Crystal record: CsTlCaBrI3 (Imm2)

CsTlCaBrI3 was modelled from Cs2CaClI3 (Immm) by replacing 50% of the Cs by Rb in an ordered pattern, then replacing Cl by Br, then replacing Rb by Tl.

Method
Structure relaxed by HSE06 in our DFT code. Relaxed separately: r2SCAN (our DFT code) and the machine-learned potential MACE-MPA-0.

Computing times, on virtual CPUs of a shared AMD EPYC server
Method | k-points | One run
HSE06 (our DFT code) | 4×4×4 | 2.3 min on 2 CPUs
r2SCAN (our DFT code) | 4×4×4 | 77 s on 1 CPU
TPSS (VASP) | 4×4×4 | not given
HISS (our DFT code) | 3×3×3 | 1.9 min on 2 CPUs
HSE06+BSE (VASP) | 4×4×4 | not given
MACE-MPA-0 | n/a | under 1 s on 1 CPU
One run is the wall time to compute the 7-atom cell from scratch, at fixed geometry with those k-points, plus any analysis of its bands, orbitals and charges, which differs between methods. Semilocal runs correct the energies, forces and stresses of HISS (our DFT code) for a coarse k-mesh, and a single run's time leaves them out. The time of a method with +BSE in its name includes its semilocal bands and screening, but not the run whose gap it borrows.

A machine-learned potential finds that this structure, once disturbed, distorts and gains at least 21 meV per atom. Spin-orbit coupling is left out of the properties listed below, though the crystal holds I and Tl. The formation energy's elemental references include the Br2 molecule and the I2 molecule.

Structure
Orthorhombic, Imm2 (No. 44), with a = 5.639 Å, b = 6.126 Å, c = 18.833 Å
Br 2b (0, 1/2, 0.4919)
Ca 2a (0, 0, 0.9988)
I 2b (0, 1/2, 0.0091), 2a (0, 0, 0.8290), 2a (0, 0, 0.1632)
Tl 2a (0, 0, 0.6467)
Cs 2a (0, 0, 0.3612)

Properties
Property | HSE06 | r2SCAN | MACE-MPA-0
Band gap (eV) | 4.22 | 3.75 | n/a
Formation energy (eV/atom) | −1.595 | −1.718 | −1.543
Volume per atom (Å³) | 46.47 | 45.58 | 46.88
Harmonic-mean electron mass (m_e) | n/a | 0.817 | n/a
Highest TO phonon at Γ (cm⁻¹) | 215 | 228 | 187

In HSE06 the gap is nearly direct. LDA in the program GPAW disagrees on the volume per atom, giving 40.75 Å³. Local-orbital LDA in the program CP2K disagrees on the volume per atom, giving 41.25 Å³. OFR2 in the program VASP has no result, as it failed a test of convergence. Excitons were added by the Bethe-Salpeter equation (HSE06+BSE, in VASP), on PBEsol bands moved rigidly to the gap of HSE06. In tests, such excitons' binding energies lay up to 35% above those of published calculations. The ions are held still. In a polar crystal their screening weakens the real binding, at times severalfold if it is well under 1 eV. The equation's k-mesh and limited bands can put its refractive index 5% off, or 10% near the absorption edge. HSE06's gap is often 1 to 3 eV too narrow in a wide-gap crystal, and about 1 eV in a thin film, which puts the excitons too low by as much, and an index up to 15% too high. In HSE06+BSE, the lowest direct exciton's binding energy is 0.83 eV, the lowest bright exciton's energy is 3.41 eV and the mean refractive index at 589 nm is 2.22. The binding energy counts from the smallest direct gap, and that exciton is bright.

Stability
At 0 K, HSE06 finds it unstable, with imaginary vibration at the zone centre (down to 31i cm⁻¹).